Crystal record: Si5C3SnGe (Cm)

Si5C3SnGe was modelled from Si5C3Ge2 (Cm; itself made from SiC by substitution) by replacing 50% of the Ge by Sn in an ordered pattern.

We optimised the atoms and lattice with plane-wave PBE in VASP, keeping the symmetry. For comparison we relaxed it with the machine-learned potential MACE-MPA-0.

Computing times, on virtual CPUs of a shared server
Method | k-points | One run
PBE (VASP) | 10×10×10 | not given
r2SCAN (GPAW) | 10×10×10 | 31 min on 8 CPUs
MACE-MPA-0 | n/a | under 1 s on 1 CPU
One run is the wall time to compute the 10-atom cell from scratch, at fixed geometry with those k-points, plus any analysis of its bands, orbitals and charges, which differs between methods.

The density of states is a broadened average over interpolated bands, and can be 20% or more from the value at the Fermi level itself. The formation energy's elemental references include diamond-cubic C.

data_Si5C3SnGe
_symmetry_space_group_name_H-M 'Cm'
_symmetry_Int_Tables_number 8
_cell_length_a 11.176
_cell_length_b 3.25
_cell_length_c 8.996
_cell_angle_alpha 90
_cell_angle_beta 116.39
_cell_angle_gamma 90
loop_
_atom_site_label
_atom_site_fract_x
_atom_site_fract_y
_atom_site_fract_z
C1 0.0219 0 0.0476
C2 0.7969 0 0.1901
C3 0.5777 0 0.3549
Si1 0.0166 0 0.8353
Si2 0.836 0 0.0001
Si3 0.6113 0 0.1612
Si4 0.3904 0 0.2954
Si5 0.1433 0 0.4858
Sn1 0.3956 0 0.5857
Ge1 0.2102 0 0.794

Method | Formation energy (eV/atom) | Volume per atom (Å³) | Bulk modulus (GPa) | Density of states within 0.4 eV of E_F (states/eV per atom)
PBE | 0.243 | 14.64 | n/a | 0.20
MACE-MPA-0 | 0.157 | 14.71 | 115 | n/a

It has no band gap in PBE. The tight-binding model GFN1-xTB has no result, as it failed a test of convergence.

At 0 K, MACE-MPA-0 finds it unstable, with imaginary vibration in a supercell of 80 atoms (down to 122i cm⁻¹). In PBE it is unstable against its elements.